Relaxed structures: Sn6SSeTe4

In Sn6SSeTe4, one Sn atom in 18 (next to 6 Te) was replaced by Li or Au. All runs used one cell of 36 atoms, in which the atoms and the lattice relaxed.

Sn6SSeTe4 (P-3m1), relaxed in PBEsol (GPAW):
{"group": "P-3m1", "cell": {"a": 4.343, "c": 21.125}, "sites": [["S", "1a", 0, 0, 0], ["Se", "1b", 0, 0, 0.5], ["Sn", "2c", 0, 0, 0.2465], ["Sn", "2d", "1/3", "2/3", 0.423], ["Sn", "2d", "1/3", "2/3", 0.9302], ["Te", "2d", "1/3", "2/3", 0.1579], ["Te", "2d", "1/3", "2/3", 0.6651]]}

Li substituting for Sn (next to 6 Te) in Sn6SSeTe4 (P-3m1), 1 in 18, relaxed in PBEsol (GPAW) (doubtful):
{"group": "P31m", "cell": {"a": 7.473, "c": 21.097}, "sites": [["Li", "1a", 0, 0, 0.7538], ["S", "1a", 0, 0, 0.0002], ["S", "2b", "1/3", "2/3", 0.998], ["Se", "1a", 0, 0, 0.5007], ["Se", "2b", "1/3", "2/3", 0.5015], ["Sn", "1a", 0, 0, 0.2463], ["Sn", "2b", "1/3", "2/3", 0.2466], ["Sn", "2b", "1/3", "2/3", 0.7538], ["Sn", "3c", 0, 0.3306, 0.4248], ["Sn", "3c", 0, 0.3394, 0.9262], ["Sn", "3c", 0, 0.6627, 0.581], ["Sn", "3c", 0, 0.6709, 0.0682], ["Te", "3c", 0, 0.3265, 0.6678], ["Te", "3c", 0, 0.3346, 0.1575], ["Te", "3c", 0, 0.6663, 0.3352], ["Te", "3c", 0, 0.674, 0.839]]}

Au substituting for Sn (next to 6 Te) in Sn6SSeTe4 (P-3m1), 1 in 18, relaxed in PBEsol (GPAW):
{"group": "P31m", "cell": {"a": 7.472, "c": 21.014}, "sites": [["Au", "1a", 0, 0, 0.7562], ["S", "1a", 0, 0, 0], ["S", "2b", "1/3", "2/3", 0.9962], ["Se", "1a", 0, 0, 0.5009], ["Se", "2b", "1/3", "2/3", 0.5017], ["Sn", "1a", 0, 0, 0.2461], ["Sn", "2b", "1/3", "2/3", 0.2469], ["Sn", "2b", "1/3", "2/3", 0.754], ["Sn", "3c", 0, 0.3288, 0.4256], ["Sn", "3c", 0, 0.3446, 0.9258], ["Sn", "3c", 0, 0.6575, 0.5822], ["Sn", "3c", 0, 0.6738, 0.0677], ["Te", "3c", 0, 0.3192, 0.6694], ["Te", "3c", 0, 0.3347, 0.1568], ["Te", "3c", 0, 0.6661, 0.335], ["Te", "3c", 0, 0.679, 0.8372]]}
